Relaxed structures: HfTiS4

Films of HfTiS4 with (010) faces were cut to different thicknesses. Each has the bulk's composition, and bare surfaces. Indices refer to the conventional cell of the ordered crystal (Pc). The in-plane lattice was held at the bulk's, and all atoms relaxed.

HfTiS4 (Pc), relaxed in PBE (GPAW):
{"group": "Pc", "cell": {"a": 6.038, "b": 5.972, "c": 6.245, "beta": 90.64}, "sites": [["Hf", "2a", 0.2498, 0.2805, 0.9439], ["S", "2a", 0.3694, 0.0924, 0.6109], ["S", "2a", 0.5082, 0.4362, 0.2525], ["S", "2a", 0.8603, 0.0753, 0.8713], ["S", "2a", 0.9892, 0.4346, 0.253], ["Ti", "2a", 0.7491, 0.2772, 0.5685]]}

The (010) surface of HfTiS4 (Pc), 6.0 Å film, relaxed in PBE (GPAW):
12
Lattice="6.2455 -0.0013 0 -0.0659 6.0378 0 0 0 18.0659" pbc="T T F"
S 4.596 2.762 6.466
S 4.53 5.756 6.453
Hf 5.709 1.226 8.026
Ti 3.689 4.241 8
S 1.574 2.791 8.277
S 1.517 5.717 8.273
S 4.697 2.79 9.788
S 4.64 5.717 9.793
Hf 2.586 1.227 10.04
Ti 0.566 4.241 10.066
S 1.473 2.762 11.6
S 1.407 5.756 11.613

The (010) surface of HfTiS4 (Pc), 11.9 Å film, relaxed in PBE (GPAW):
24
Lattice="6.2455 -0.0013 0 -0.0659 6.0378 0 0 0 24.0311" pbc="T T F"
S 5.053 3.364 6.493
S 4.112 0.323 6.586
Ti 3.654 4.433 7.904
Hf 5.74 1.444 7.975
S 1.706 2.788 8.499
S 1.374 5.704 8.555
S 4.548 2.923 9.634
S 4.773 5.805 9.637
Hf 2.704 1.182 10.297
Ti 0.424 4.208 10.342
S 0.676 1.908 11.441
S 2.285 4.867 11.515
S 5.408 4.866 12.516
S 3.799 1.907 12.59
Hf 5.827 1.182 13.734
Ti 3.547 4.207 13.689
S 1.425 2.923 14.397
S 1.651 5.806 14.394
S 4.829 2.787 15.532
S 4.497 5.703 15.476
Hf 2.617 1.445 16.056
Ti 0.531 4.434 16.127
S 0.989 0.324 17.445
S 1.93 3.365 17.538

The (010) surface of HfTiS4 (Pc), 17.9 Å film, relaxed in PBE (GPAW):
36
Lattice="6.2455 -0.0013 0 -0.0659 6.0378 0 0 0 29.9964" pbc="T T F"
S 5.041 3.475 6.479
S 4.109 0.435 6.576
Ti 3.649 4.544 7.895
Hf 5.734 1.559 7.965
S 1.7 2.904 8.495
S 1.366 5.818 8.554
S 4.545 3.038 9.624
S 4.768 5.919 9.627
Hf 2.711 1.294 10.286
Ti 0.415 4.33 10.342
S 0.687 2.045 11.442
S 2.264 5 11.544
S 5.414 4.945 12.497
S 3.785 1.977 12.566
Hf 5.872 1.282 13.681
Ti 3.52 4.288 13.672
S 1.546 2.838 14.61
S 1.534 5.749 14.6
S 4.669 2.837 15.387
S 4.657 5.748 15.397
Hf 2.749 1.283 16.315
Ti 0.397 4.288 16.325
S 0.663 1.978 17.43
S 2.291 4.946 17.499
S 5.387 4.999 18.452
S 3.81 2.044 18.555
Hf 5.834 1.293 19.71
Ti 3.538 4.33 19.654
S 1.422 3.039 20.373
S 1.646 5.92 20.37
S 4.489 5.817 21.443
S 4.823 2.904 21.501
Hf 2.611 1.56 22.032
Ti 0.526 4.545 22.102
S 0.987 0.435 23.42
S 1.919 3.475 23.517
